ScNiGa (P-62m)

ScNiGa was modelled from ZrNiGa (P-62m) by replacing Zr by Sc.

Structure relaxed by r2SCAN in the program VASP. Relaxed separately: PBEsol (VASP) and the machine-learned potential SevenNet-l3i5.

Computing times, on virtual CPUs of a shared AMD EPYC server
Method | k-points | One run
r2SCAN (VASP) | 5×5×9 | not given
r2SCAN (GPAW) | 5×5×9 | 13 min on 8 CPUs
PBEsol (VASP) | 5×5×9 | not given
SCAN (VASP) | 5×5×9 | not given
MN15-L (VASP) | 5×5×9 | not given
SevenNet-l3i5 | n/a | under 1 s on 1 CPU
PBEsol+DMFT (w2dynamics) | 12×6×6 | not given
One run is the wall time to compute the 9-atom cell from scratch, at fixed geometry with those k-points, plus any analysis of its bands, orbitals and charges, which differs between methods. DMFT's k-points and times are for primitive cells, which can have fewer atoms, and one run covers its bands and all the iterations of its loop.

The properties listed below are for a state with no moment on Ni. The density of states is a broadened average over interpolated bands, and can be 20% or more from the value at the Fermi level itself.

{"space_group": "P-62m (No. 189)", "abc_angstrom": [6.794, 6.794, 3.471], "angles": [90, 90, 120], "sites": [["Ni", "1a", 0, 0, 0], ["Ni", "2d", 0.3333, 0.6667, 0.5], ["Ga", "3g", 0, 0.2567, 0.5], ["Sc", "3f", 0, 0.5915, 0]]}

Property | Method and value
Formation energy (eV/atom) | r2SCAN gives −0.686, PBEsol gives −0.694, SevenNet-l3i5 gives −0.656
Volume per atom (Å³) | r2SCAN gives 15.42, PBEsol gives 15.11, SevenNet-l3i5 gives 15.78
Bulk modulus (GPa) | SevenNet-l3i5 gives 105
Density of states at E_F (states/eV per atom) | r2SCAN gives 0.69, PBEsol gives 0.73

It has no band gap in r2SCAN, and the states at the Fermi level are mainly Sc d and Ni d. With 7×7×12 k-points in place of 5×5×9, r2SCAN gives a density of states at E_F of 0.76 states/eV per atom. Dynamical mean-field theory (PBEsol+DMFT in w2dynamics; U = 8.5 eV and J = 0.93 eV on Ni d) describes the paramagnet at 600 K. Such results depend on U and J. The paramagnet is a Fermi liquid. It has a mass enhancement of 1.1 and no large unscreened d moment.

A sample of this composition has been made, with a cell that fits Pnma (Heletta et al., 2019).

At 0 K, SevenNet-l3i5 finds it unstable, with imaginary vibration in a supercell of 18 atoms (down to 39i cm⁻¹).